Magnetic moments of YCr2Fe4Ge6 (Cmcm)

The starting structure is that of YFe6Ge6 (Cmcm), with the Fe on one of its sites replaced by Cr.

VASP relaxed the atoms and the lattice in PBE, with PBE PAW potentials (Cr_pv, Fe_pv, Ge_d, Y_sv), a 520 eV cutoff, Gaussian smearing of 0.1 eV and 4×4×5 k-points along the computed cell's own vectors. The spins are collinear and spin–orbit coupling is left out, so no moment has an orbital part. An atom's moment is the part within a sphere round it, so the atoms' moments needn't add up to the cell's. In a test, such moments on V to Ni lay typically 0.2 to 0.4 μB from measured ordered moments. In a test, a search of spin orders like the one below ended with antiparallel spins for three in four known antiferromagnets, and with parallel ones for seven in eight ferromagnets.

Computing times, on virtual CPUs of a shared server
Method | k-points | Work | Runs | Total CPU time
PBE (VASP) | 4×4×5 | 1 cell of 26 atoms, relaxed | 4 | 11 h
A total includes any relaxation, mostly from another method's geometry, and further runs for band edges, spin states, other properties or references, whose cells and meshes can differ.

The PBE formation energy is against the pure elements, each relaxed by the same method, and has no fitted corrections. In a test on known compounds, such values lay typically 0.05 eV per atom from measured enthalpies, and over 0.18 in one case of ten. It doesn't show whether the crystal is stable against other compounds.

The crystal is orthorhombic (Cmcm). Its 26-atom cell in POSCAR format:
YCr2Fe4Ge6
1.0
4.0983 -8.8696 0
4.0983 8.8696 0
0 0 5.1184
Cr Fe Ge Y
4 8 12 2
Direct
0.7503 0.7503 0.5
0.7503 0.7503 0
0.2497 0.2497 0.5
0.2497 0.2497 0
0.5 0 0.5
0 0.5 0.5
0.5 0 0
0 0.5 0
0.6229 0.8765 0.75
0.8765 0.6229 0.25
0.3771 0.1235 0.25
0.1235 0.3771 0.75
0.9573 0.0427 0.75
0.0427 0.9573 0.25
0.4589 0.5411 0.75
0.5411 0.4589 0.25
0.7888 0.2112 0.75
0.2112 0.7888 0.25
0.2948 0.7052 0.75
0.7052 0.2948 0.25
0.5303 0.7777 0.25
0.7777 0.5303 0.75
0.4697 0.2223 0.75
0.2223 0.4697 0.25
0.8733 0.1267 0.25
0.1267 0.8733 0.75

Spin moments in μB, in the same order of atoms:
PBE: 0.85 0.85 0.85 0.85 1.96 1.96 1.96 1.96 1.92 1.92 1.92 1.92 −0.04 −0.04 −0.04 −0.04 −0.06 −0.06 −0.07 −0.07 −0.06 −0.06 −0.06 −0.06 −0.11 −0.11

Net spin moment of the 26-atom cell: PBE gives 17.83 μB
Formation energy: PBE gives −0.248 eV/atom
Volume: PBE gives 14.31 Å³ per atom

In PBE the state given has parallel spins, and no gap or one of under 0.1 eV. Its spins started with sizes of 3 μB on Cr and 3 μB on Fe. The crystal was first relaxed from a start with parallel spins, and two other patterns of signs were then tried at that geometry. The first state is the one given. The nearest other had antiparallel spins that cancel, and lay 90 meV per atom of Cr or Fe above it. An order that wasn't tried may lie lower. The relaxation kept the symmetry of the atoms and their starting spins. Any distortions of under 0.02 Å were then averaged out.